Relaxed structures: Zr2AgSe4

In Zr2AgSe4, one Zr atom in 8 was replaced by Ti, Hf or W. All runs used one cell of 28 atoms, in which the atoms and the lattice relaxed.

Ti substituting for Zr in Zr2AgSe4 (I41/amd), 1 in 8, spin-polarized, relaxed in r2SCAN:
{"group": "P2/m", "cell": {"a": 7.891, "b": 7.927, "c": 11.19, "beta": 90.51}, "sites": [["Ag", "2m", 0.2477, 0, 0.6233], ["Ag", "2n", 0.2584, 0.5, 0.878], ["Se", "2m", 0.0114, 0, 0.2386], ["Se", "2m", 0.4823, 0, 0.2427], ["Se", "2n", 0.0111, 0.5, 0.2574], ["Se", "2n", 0.4797, 0.5, 0.2582], ["Se", "4o", 0.246, 0.2299, 0.0051], ["Se", "4o", 0.25, 0.2655, 0.4895], ["Ti", "1a", 0, 0, 0], ["Zr", "1d", 0.5, 0, 0], ["Zr", "1f", 0, 0.5, 0.5], ["Zr", "1h", 0.5, 0.5, 0.5], ["Zr", "4o", 0.2438, 0.2461, 0.2434]]}

Ti substituting for Zr in Zr2AgSe4 (I41/amd), 1 in 8, spin-polarized, relaxed in PBEsol:
{"group": "P2/m", "cell": {"a": 7.775, "b": 7.819, "c": 11.047, "beta": 90.56}, "sites": [["Ag", "2m", 0.2466, 0, 0.6249], ["Ag", "2n", 0.2567, 0.5, 0.8794], ["Se", "2m", 0.0078, 0, 0.2348], ["Se", "2m", 0.4841, 0, 0.2434], ["Se", "2n", 0.009, 0.5, 0.2567], ["Se", "2n", 0.4828, 0.5, 0.2562], ["Se", "4o", 0.242, 0.2297, 0.0039], ["Se", "4o", 0.2498, 0.2625, 0.4906], ["Ti", "1a", 0, 0, 0], ["Zr", "1d", 0.5, 0, 0], ["Zr", "1f", 0, 0.5, 0.5], ["Zr", "1h", 0.5, 0.5, 0.5], ["Zr", "4o", 0.245, 0.2479, 0.2453]]}

Ti substituting for Zr in Zr2AgSe4 (I41/amd), 1 in 8, spin-polarized, relaxed in HSE06:
{"group": "P2/m", "cell": {"a": 7.916, "b": 7.908, "c": 11.219, "beta": 90.12}, "sites": [["Ag", "2m", 0.2474, 0, 0.624], ["Ag", "2n", 0.2555, 0.5, 0.8772], ["Se", "2m", 0.0159, 0, 0.2402], ["Se", "2m", 0.483, 0, 0.2419], ["Se", "2n", 0.013, 0.5, 0.2589], ["Se", "2n", 0.4807, 0.5, 0.26], ["Se", "4o", 0.2494, 0.2303, 0.0072], ["Se", "4o", 0.2503, 0.2663, 0.4885], ["Ti", "1a", 0, 0, 0], ["Zr", "1d", 0.5, 0, 0], ["Zr", "1f", 0, 0.5, 0.5], ["Zr", "1h", 0.5, 0.5, 0.5], ["Zr", "4o", 0.2454, 0.2465, 0.2438]]}

Hf substituting for Zr in Zr2AgSe4 (I41/amd), 1 in 8, relaxed in r2SCAN:
{"group": "P2/m", "cell": {"a": 7.921, "b": 7.907, "c": 11.233, "beta": 90.07}, "sites": [["Ag", "2m", 0.2484, 0, 0.8722], ["Ag", "2n", 0.2475, 0.5, 0.6232], ["Hf", "1c", 0, 0, 0.5], ["Se", "2m", 0.0158, 0, 0.2614], ["Se", "2m", 0.4851, 0, 0.2588], ["Se", "2n", 0.0155, 0.5, 0.2417], ["Se", "2n", 0.4869, 0.5, 0.2425], ["Se", "4o", 0.2471, 0.2328, 0.4914], ["Se", "4o", 0.2499, 0.2642, 0.0073], ["Zr", "1b", 0, 0.5, 0], ["Zr", "1e", 0.5, 0.5, 0], ["Zr", "1g", 0.5, 0, 0.5], ["Zr", "4o", 0.2516, 0.2523, 0.2471]]}

Hf substituting for Zr in Zr2AgSe4 (I41/amd), 1 in 8, relaxed in PBEsol:
{"group": "P2/m", "cell": {"a": 7.827, "b": 7.809, "c": 11.098, "beta": 90.11}, "sites": [["Ag", "2m", 0.248, 0, 0.8717], ["Ag", "2n", 0.2468, 0.5, 0.6229], ["Hf", "1c", 0, 0, 0.5], ["Se", "2m", 0.0153, 0, 0.2601], ["Se", "2m", 0.487, 0, 0.2579], ["Se", "2n", 0.0139, 0.5, 0.2426], ["Se", "2n", 0.4897, 0.5, 0.2433], ["Se", "4o", 0.2476, 0.2348, 0.4916], ["Se", "4o", 0.2499, 0.2624, 0.0059], ["Zr", "1b", 0, 0.5, 0], ["Zr", "1e", 0.5, 0.5, 0], ["Zr", "1g", 0.5, 0, 0.5], ["Zr", "4o", 0.2521, 0.2528, 0.2465]]}

Hf substituting for Zr in Zr2AgSe4 (I41/amd), 1 in 8, relaxed in HSE06:
{"group": "P2/m", "cell": {"a": 7.922, "b": 7.9, "c": 11.228, "beta": 90.11}, "sites": [["Ag", "2m", 0.2485, 0, 0.8704], ["Ag", "2n", 0.247, 0.5, 0.6222], ["Hf", "1c", 0, 0, 0.5], ["Se", "2m", 0.0182, 0, 0.2614], ["Se", "2m", 0.4836, 0, 0.2595], ["Se", "2n", 0.0165, 0.5, 0.2415], ["Se", "2n", 0.4865, 0.5, 0.2422], ["Se", "4o", 0.248, 0.2321, 0.4897], ["Se", "4o", 0.25, 0.2652, 0.0063], ["Zr", "1b", 0, 0.5, 0], ["Zr", "1e", 0.5, 0.5, 0], ["Zr", "1g", 0.5, 0, 0.5], ["Zr", "4o", 0.2519, 0.2541, 0.2445]]}

W substituting for Zr in Zr2AgSe4 (I41/amd), 1 in 8, relaxed in r2SCAN:
28
Lattice="5.516 -0.1496 5.516 5.6414 0 -5.6414 -0.1449 11.1164 -0.1449" pbc="T T T"
Se 4.535 1.475 -4.405
Se 6.906 10.009 -4.368
Se 6.929 4.138 -4.345
Zr 4.209 10.02 -4.294
W 7.3 1.649 -3.974
Ag 8.251 8.226 -3.023
Zr 6.925 3.866 -1.767
Zr 9.526 1.339 -1.748
Se 9.608 4.023 -1.666
Se 4.003 9.55 -1.629
Se 6.943 1.301 -1.49
Se 4.152 4.112 -1.481
Zr 4.089 6.742 -1.544
Se 6.781 6.728 -1.48
Se 9.782 9.709 -1.492
Zr 1.338 10.02 -1.424
Se 1.227 1.475 -1.098
Ag 11.024 5.622 -0.25
Ag 5.557 10.803 -0.076
Se 6.741 4.014 1.108
Se 4.153 6.728 1.149
Zr 6.833 6.592 1.2
Se 4.142 1.301 1.311
Zr 3.865 3.866 1.293
Se 9.533 6.986 1.303
Se 7.039 9.459 1.406
Ag 8.17 2.325 2.537
Se 6.935 6.986 3.9

W substituting for Zr in Zr2AgSe4 (I41/amd), 1 in 8, relaxed in PBEsol:
28
Lattice="5.4349 -0.1703 5.4349 5.5848 0 -5.5848 -0.1668 10.8836 -0.1668" pbc="T T T"
Se 4.473 1.586 -4.495
Se 6.839 4.072 -4.322
Se 6.846 9.739 -4.315
Zr 4.197 9.931 -4.208
W 7.126 1.532 -4.035
Ag 8.216 8.029 -2.945
Zr 9.334 1.29 -1.827
Zr 6.812 3.805 -1.753
Se 9.466 3.947 -1.695
Zr 4.007 6.56 -1.569
Se 3.988 9.342 -1.588
Se 6.764 1.249 -1.545
Se 4.06 3.952 -1.517
Se 6.695 6.584 -1.485
Se 9.685 9.513 -1.476
Zr 1.368 9.931 -1.379
Se 1.081 1.586 -1.103
Ag 10.873 5.512 -0.287
Ag 5.549 10.553 -0.027
Se 6.671 3.79 1.095
Se 4.091 6.584 1.119
Se 4.031 1.249 1.188
Zr 3.823 3.805 1.236
Zr 6.736 6.352 1.16
Se 9.406 6.865 1.242
Se 6.981 9.193 1.405
Ag 8.091 1.98 2.515
Se 6.818 6.865 3.83

W substituting for Zr in Zr2AgSe4 (I41/amd), 1 in 8, relaxed in HSE06:
28
Lattice="5.508 -0.1539 5.508 5.6406 0 -5.6406 -0.1491 11.1152 -0.1491" pbc="T T T"
Se 4.555 1.48 -4.41
Se 6.898 10.028 -4.374
Se 6.924 4.143 -4.348
Zr 4.206 10.039 -4.293
W 7.312 1.668 -3.961
Ag 8.243 8.225 -3.03
Zr 9.51 1.342 -1.763
Zr 6.923 3.845 -1.789
Se 9.597 4.019 -1.675
Zr 4.077 6.722 -1.555
Se 3.992 9.535 -1.64
Se 6.946 1.298 -1.487
Se 4.151 4.107 -1.481
Se 6.765 6.713 -1.484
Se 9.782 9.712 -1.49
Zr 1.339 10.039 -1.426
Se 1.222 1.48 -1.077
Ag 11.009 5.634 -0.263
Ag 5.55 10.786 -0.082
Se 6.722 4.007 1.09
Se 4.148 6.713 1.133
Zr 6.817 6.57 1.185
Se 4.144 1.298 1.314
Zr 3.843 3.845 1.291
Se 9.51 6.996 1.297
Se 7.038 9.442 1.406
Ag 8.157 2.302 2.526
Se 6.929 6.996 3.878
